Computed properties of LuAgZn2 (Fm-3m)

LuAgZn2 was modelled from LaAgZn2 (R-3m) by replacing La by Lu.

Structure relaxed by r2SCAN in our DFT code. Relaxed separately: PBEsol (our DFT code).

Computing times, on virtual CPUs of a shared AMD EPYC server
Method | k-points | One run
r2SCAN (our DFT code) | 10×10×10 | 52 s on 1 CPU
PBEsol (our DFT code) | 10×10×10 | 20 s on 1 CPU
r2SCAN+SOC (our DFT code) | 10×10×10 | 91 s on 1 CPU
HSE06 (our DFT code) | 8×8×8 | 48 s on 4 CPUs
HISS+SOC (our DFT code) | 8×8×8 | 2.4 min on 12 CPUs
One run is the wall time to compute the 4-atom cell from scratch, at fixed geometry with those k-points, plus any analysis of its bands, orbitals and charges, which differs between methods.

The cell's proportions changed by 36% as it relaxed. A machine-learned potential finds that this structure, once disturbed, distorts and gains at least 12 meV per atom. The plasma energy is the unscreened one, from the bands' slopes on the Fermi surface, which was sampled on a fine grid of its own, and not on the k-mesh. It is not the plasmon's energy, which is shifted by transitions between bands. Among metals that have been measured, Drude fits to optical data mostly come within 10% of such values for simple and noble metals. They are up to about 40% lower for transition metals and their compounds, and lower still for strongly correlated ones. The product ρλ of resistivity and mean free path follows from the Fermi surface alone, which was sampled on a fine grid of its own, and not on the k-mesh. It assumes one mean free path λ for all electrons, and gives neither ρ nor λ by itself. The smaller it is, the less resistivity a thin film's or wire's surfaces add. As a guide to real films it is rough: among metals that have been measured, fits to resistivity against thickness match it for some, and are larger for most, at times tenfold.

Method | Formation energy (eV/atom) | Volume per atom (Å³) | Drude plasma energy (mean over directions), in eV | Resistivity times mean free path, ρλ (mean over directions), in 10⁻¹⁶ Ω m²
r2SCAN | −0.256 | 17.42 | 5.36 | 13.5
PBEsol | −0.266 | 17.01 | 5.28 | 13.4

It has no band gap in r2SCAN. It has none in HSE06 or HISS+SOC either. BEEF-vdW in the program VASP has no result, as it relaxes the parent to another structure.

At 0 K, PBEsol finds no imaginary vibration at the zone centre, though the machine-learned potential PET-OMat-S finds it unstable, with imaginary vibration in a supercell of 32 atoms (down to 34i cm⁻¹).

data_LuAgZn2
_symmetry_space_group_name_H-M 'Fm-3m'
_symmetry_Int_Tables_number 225
_cell_length_a 6.532
_cell_length_b 6.532
_cell_length_c 6.532
_cell_angle_alpha 90
_cell_angle_beta 90
_cell_angle_gamma 90
loop_
_atom_site_label
_atom_site_fract_x
_atom_site_fract_y
_atom_site_fract_z
Zn1 0.25 0.25 0.25
Ag1 0 0 0.5
Lu1 0 0 0